Relaxed structures: La5AgZn4

Films of La5AgZn4 with (110) faces were cut to different thicknesses. Each has the bulk's composition, and bare surfaces. The in-plane lattice was held at the bulk's, and all atoms relaxed.

La5AgZn4 (P4/mmm), relaxed in PBEsol:
{"group": "P4/mmm", "cell": {"a": 3.716, "c": 18.378}, "sites": [["Ag", "1d", 0.5, 0.5, 0.5], ["La", "1a", 0, 0, 0], ["La", "2g", 0, 0, 0.1992], ["La", "2g", 0, 0, 0.3955], ["Zn", "2h", 0.5, 0.5, 0.1], ["Zn", "2h", 0.5, 0.5, 0.2966]]}

The (110) surface of La5AgZn4 (P4/mmm), 5.3 Å film, relaxed in r2SCAN:
20
Lattice="18.713 0 0 0 5.3429 0 0 0 15.6276" pbc="T T F"
La 0 2.671 6.312
La 3.597 2.671 6.27
La 15.116 2.671 6.27
La 7.321 2.671 6.424
La 11.392 2.671 6.424
Zn 1.882 0 6.849
Zn 5.392 0 6.842
Zn 13.321 0 6.842
Zn 16.832 0 6.849
Ag 9.357 0 6.943
Ag 9.357 2.671 8.685
Zn 1.882 2.671 8.779
Zn 5.392 2.671 8.786
Zn 13.321 2.671 8.786
Zn 16.832 2.671 8.779
La 7.321 0 9.203
La 11.392 0 9.203
La 0 0 9.316
La 3.597 0 9.357
La 15.116 0 9.357

The (110) surface of La5AgZn4 (P4/mmm), 5.3 Å film, relaxed in PBEsol:
20
Lattice="18.3781 0 0 0 5.2553 0 0 0 15.6276" pbc="T T F"
La 0 2.628 6.277
La 3.519 2.628 6.284
La 14.859 2.628 6.284
La 7.179 2.628 6.422
La 11.199 2.628 6.422
Zn 1.793 0 6.872
Zn 5.286 0 6.857
Zn 13.092 0 6.857
Zn 16.585 0 6.872
Ag 9.189 0 6.97
Ag 9.189 2.628 8.658
Zn 1.793 2.628 8.755
Zn 5.286 2.628 8.771
Zn 13.092 2.628 8.771
Zn 16.585 2.628 8.755
La 7.179 0 9.206
La 11.199 0 9.206
La 3.519 0 9.344
La 14.859 0 9.344
La 0 0 9.351

The (110) surface of La5AgZn4 (P4/mmm), 7.9 Å film, relaxed in r2SCAN:
30
Lattice="18.713 0 0 0 5.3429 0 0 0 18.2552" pbc="T T F"
La 3.737 2.671 6.548
La 7.424 2.671 6.487
La 11.289 2.671 6.487
La 14.976 2.671 6.548
Zn 1.871 0 6.62
Zn 5.569 0 6.584
Zn 13.144 0 6.584
Zn 16.842 0 6.62
La 0 2.671 6.559
Ag 9.357 0 6.651
La 0 0 9.128
La 3.723 0 9.128
La 7.427 0 9.128
La 11.286 0 9.128
La 14.99 0 9.128
Zn 1.879 2.671 9.128
Zn 5.64 2.671 9.128
Ag 9.357 2.671 9.128
Zn 13.073 2.671 9.128
Zn 16.834 2.671 9.128
Zn 1.871 0 11.635
Ag 9.357 0 11.604
Zn 16.842 0 11.635
Zn 5.569 0 11.671
Zn 13.144 0 11.671
La 0 2.671 11.696
La 3.737 2.671 11.708
La 14.976 2.671 11.708
La 7.424 2.671 11.768
La 11.289 2.671 11.768

The (110) surface of La5AgZn4 (P4/mmm), 7.9 Å film, relaxed in PBEsol:
30
Lattice="18.3781 0 0 0 5.2553 0 0 0 18.2552" pbc="T T F"
La 7.306 2.628 6.514
La 11.072 2.628 6.514
Zn 1.838 0 6.645
Zn 5.472 0 6.613
Zn 12.906 0 6.613
Zn 16.54 0 6.645
La 0 2.628 6.595
La 3.678 2.628 6.574
La 14.7 2.628 6.574
Ag 9.189 0 6.675
La 0 0 9.128
La 3.666 0 9.128
La 7.301 0 9.128
La 11.077 0 9.128
La 14.712 0 9.128
Zn 1.855 2.628 9.128
Zn 5.531 2.628 9.128
Ag 9.189 2.628 9.128
Zn 12.847 2.628 9.128
Zn 16.523 2.628 9.128
Zn 1.838 0 11.61
Zn 5.472 0 11.642
Ag 9.189 0 11.58
Zn 12.906 0 11.642
Zn 16.54 0 11.61
La 0 2.628 11.66
La 3.678 2.628 11.681
La 7.306 2.628 11.742
La 11.072 2.628 11.742
La 14.7 2.628 11.681

The (110) surface of La5AgZn4 (P4/mmm), 10.5 Å film, relaxed in r2SCAN:
40
Lattice="18.713 0 0 0 5.3429 0 0 0 20.8828" pbc="T T F"
La 0 2.671 6.393
La 3.724 2.671 6.42
La 7.42 2.671 6.401
La 11.293 2.671 6.401
La 14.989 2.671 6.42
Zn 1.862 0 6.711
Zn 5.526 0 6.686
Zn 13.187 0 6.686
Zn 16.851 0 6.711
Ag 9.357 0 6.766
Zn 1.847 2.671 8.858
Zn 5.543 2.671 8.905
Ag 9.357 2.671 8.854
Zn 13.17 2.671 8.905
Zn 16.866 2.671 8.858
La 7.377 0 9.229
La 11.336 0 9.229
La 0 0 9.324
La 3.687 0 9.336
La 15.026 0 9.336
La 3.687 2.671 11.547
La 15.026 2.671 11.547
La 0 2.671 11.559
La 7.377 2.671 11.654
La 11.336 2.671 11.654
Zn 1.847 0 12.025
Zn 5.543 0 11.978
Ag 9.357 0 12.029
Zn 13.17 0 11.978
Zn 16.866 0 12.025
Ag 9.357 2.671 14.117
Zn 1.862 2.671 14.172
Zn 5.526 2.671 14.196
Zn 13.187 2.671 14.196
Zn 16.851 2.671 14.172
La 0 0 14.489
La 3.724 0 14.463
La 7.42 0 14.482
La 11.293 0 14.482
La 14.989 0 14.463

The (110) surface of La5AgZn4 (P4/mmm), 10.5 Å film, relaxed in PBEsol:
40
Lattice="18.3781 0 0 0 5.2553 0 0 0 20.8828" pbc="T T F"
La 0 2.628 6.425
La 3.645 2.628 6.417
La 7.282 2.628 6.436
La 11.096 2.628 6.436
La 14.733 2.628 6.417
Zn 1.82 0 6.794
Zn 5.433 0 6.782
Zn 12.945 0 6.782
Zn 16.558 0 6.794
Ag 9.189 0 6.874
Ag 9.189 2.628 8.834
Zn 1.83 2.628 8.853
Zn 5.423 2.628 8.876
Zn 12.955 2.628 8.876
Zn 16.548 2.628 8.853
La 7.257 0 9.332
La 11.121 0 9.332
La 0 0 9.363
La 3.627 0 9.363
La 14.751 0 9.363
La 0 2.628 11.52
La 3.627 2.628 11.52
La 14.751 2.628 11.52
La 7.257 2.628 11.551
La 11.121 2.628 11.551
Zn 1.83 0 12.03
Zn 5.423 0 12.007
Ag 9.189 0 12.048
Zn 12.955 0 12.007
Zn 16.548 0 12.03
Ag 9.189 2.628 14.009
Zn 1.82 2.628 14.089
Zn 5.433 2.628 14.101
Zn 12.945 2.628 14.101
Zn 16.558 2.628 14.089
La 7.282 0 14.447
La 11.096 0 14.447
La 0 0 14.458
La 3.645 0 14.466
La 14.733 0 14.466
